Relaxed structures: Cu3PSe4

In Cu3PSe4, every Cu atom was replaced by Li or Au. Each began in the structure of Cu3PSe4, and the atoms and the lattice relaxed within its symmetry.

Cu3PSe4 (I-42m), relaxed in PBEsol (GPAW):
{"group": "I-42m", "cell": {"a": 5.471, "c": 10.787}, "sites": [["Cu", "2a", 0, 0, 0], ["Cu", "4d", 0, 0.5, 0.25], ["P", "2b", 0, 0, 0.5], ["Se", "8i", 0.2418, 0.2418, 0.6243]]}

Cu3PSe4 (I-42m), relaxed in LDA+U (our DFT code):
{"group": "I-42m", "cell": {"a": 5.445, "c": 10.636}, "sites": [["Cu", "2a", 0, 0, 0], ["Cu", "4d", 0, 0.5, 0.25], ["P", "2b", 0, 0, 0.5], ["Se", "8i", 0.2368, 0.2368, 0.6228]]}

Cu3PSe4 (I-42m), relaxed in optPBE-vdW (VASP):
{"group": "I-42m", "cell": {"a": 5.602, "c": 11.039}, "sites": [["Cu", "2a", 0, 0, 0], ["Cu", "4d", 0, 0.5, 0.25], ["P", "2b", 0, 0, 0.5], ["Se", "8i", 0.2404, 0.2404, 0.6239]]}

Cu3PSe4 (I-42m), relaxed in PBE0 (VASP):
{"group": "I-42m", "cell": {"a": 5.537, "c": 10.802}, "sites": [["Cu", "2a", 0, 0, 0], ["Cu", "4d", 0, 0.5, 0.25], ["P", "2b", 0, 0, 0.5], ["Se", "8i", 0.2328, 0.2328, 0.6213]]}

Li3PSe4 (I-42m), relaxed in r2SCAN (our DFT code):
{"group": "I-42m", "cell": {"a": 5.927, "c": 10.485}, "sites": [["Li", "2a", 0, 0, 0], ["Li", "4d", 0, 0.5, 0.25], ["P", "2b", 0, 0, 0.5], ["Se", "8i", 0.2159, 0.2159, 0.6218]]}

Li3PSe4 (I-42m), relaxed in PBEsol (GPAW):
{"group": "I-42m", "cell": {"a": 5.974, "c": 10.184}, "sites": [["Li", "2a", 0, 0, 0], ["Li", "4d", 0, 0.5, 0.25], ["P", "2b", 0, 0, 0.5], ["Se", "8i", 0.2158, 0.2158, 0.6244]]}

Li3PSe4 (I-42m), relaxed in LDA+U (our DFT code):
{"group": "I-42m", "cell": {"a": 5.843, "c": 10.034}, "sites": [["Li", "2a", 0, 0, 0], ["Li", "4d", 0, 0.5, 0.25], ["P", "2b", 0, 0, 0.5], ["Se", "8i", 0.2189, 0.2189, 0.6258]]}

Li3PSe4 (I-42m), relaxed in optPBE-vdW (VASP):
{"group": "I-42m", "cell": {"a": 5.954, "c": 10.602}, "sites": [["Li", "2a", 0, 0, 0], ["Li", "4d", 0, 0.5, 0.25], ["P", "2b", 0, 0, 0.5], ["Se", "8i", 0.2188, 0.2188, 0.6227]]}

Li3PSe4 (I-42m), relaxed in PBE0 (VASP):
{"group": "I-42m", "cell": {"a": 5.897, "c": 10.541}, "sites": [["Li", "2a", 0, 0, 0], ["Li", "4d", 0, 0.5, 0.25], ["P", "2b", 0, 0, 0.5], ["Se", "8i", 0.2159, 0.2159, 0.6209]]}

Au3PSe4 (I-42m), unstable to distortion according to a learned potential, relaxed in r2SCAN (our DFT code):
{"group": "I-42m", "cell": {"a": 5.861, "c": 11.425}, "sites": [["Au", "2a", 0, 0, 0], ["Au", "4d", 0, 0.5, 0.25], ["P", "2b", 0, 0, 0.5], ["Se", "8i", 0.2252, 0.2252, 0.6153]]}

Au3PSe4 (I-42m), unstable to distortion according to a learned potential, relaxed in LDA+U (our DFT code):
{"group": "I-42m", "cell": {"a": 5.745, "c": 11.306}, "sites": [["Au", "2a", 0, 0, 0], ["Au", "4d", 0, 0.5, 0.25], ["P", "2b", 0, 0, 0.5], ["Se", "8i", 0.2305, 0.2305, 0.6173]]}

Au3PSe4 (I-42m), unstable to distortion according to a learned potential, relaxed in optPBE-vdW (VASP):
{"group": "I-42m", "cell": {"a": 5.967, "c": 11.623}, "sites": [["Au", "2a", 0, 0, 0], ["Au", "4d", 0, 0.5, 0.25], ["P", "2b", 0, 0, 0.5], ["Se", "8i", 0.2264, 0.2264, 0.6159]]}

Au3PSe4 (I-42m), unstable to distortion according to a learned potential, relaxed in PBE0 (VASP):
{"group": "I-42m", "cell": {"a": 5.852, "c": 11.444}, "sites": [["Au", "2a", 0, 0, 0], ["Au", "4d", 0, 0.5, 0.25], ["P", "2b", 0, 0, 0.5], ["Se", "8i", 0.2222, 0.2222, 0.6141]]}
